Crystal record: HfSnTe4 (I-4)

HfSnTe4 was derived from HfSnS4 (I-4; itself made from SnS2 by substitution) by replacing S by Te.

How was it computed?
VASP relaxed the cell in PBE, with PBE PAW potentials (Sn_d, Te, Hf_pv), a 520 eV cutoff, Gaussian smearing of 0.02 eV. That geometry also served for the hybrid PBE0@PBE (GPAW) and LAK (VASP). A copy was also relaxed with the machine-learned potential MACE-MPA-0.

Computing times, on virtual CPUs of a shared server
Method | k-points | One run
PBE (VASP) | 6×6×6 | not given
LAK (VASP) | 6×6×6 | not given
PBE0@PBE (GPAW) | 3×3×3 | 1.9 min on 4 CPUs
MACE-MPA-0 | n/a | under 1 s on 1 CPU
One run is the wall time to compute the 6-atom cell from scratch, at fixed geometry with those k-points, plus any analysis of its bands, orbitals and charges, which differs between methods.

The PBE0@PBE k-mesh misses a band edge, which was reached by a step of 0.55 eV along the PBE bands. Spin-orbit coupling is left out of the properties listed below, though the crystal holds Te.

Where are the atoms?
The crystal is tetragonal (I-4). Its primitive cell in fractional coordinates:
a, b, c = 7.437, 7.437, 7.437 Å; α, β, γ = 128.22°, 128.22°, 76.27°
Te 0.398 0.8869 0.0191
Te 0.1131 0.1323 0.5112
Te 0.8677 0.3789 0.9809
Te 0.6211 0.602 0.4888
Sn 0 0 0
Hf 0.25 0.75 0.5

Hf has 4 Te at 2.75 Å; Sn has 4 Te at 2.82 Å.

What is known of its stability?
At 0 K, MACE-MPA-0 finds no imaginary vibration in a supercell of 48 atoms.

What does the calculation predict?
Property | Method and value
Band gap (eV) | PBE gives 0.29, PBE0@PBE gives 1.54, LAK gives 0.60
Formation energy (eV/atom) | PBE gives −0.264, MACE-MPA-0 gives −0.298
Volume per atom (Å³) | PBE gives 41.12, MACE-MPA-0 gives 39.57
Bulk modulus (GPa) | MACE-MPA-0 gives 10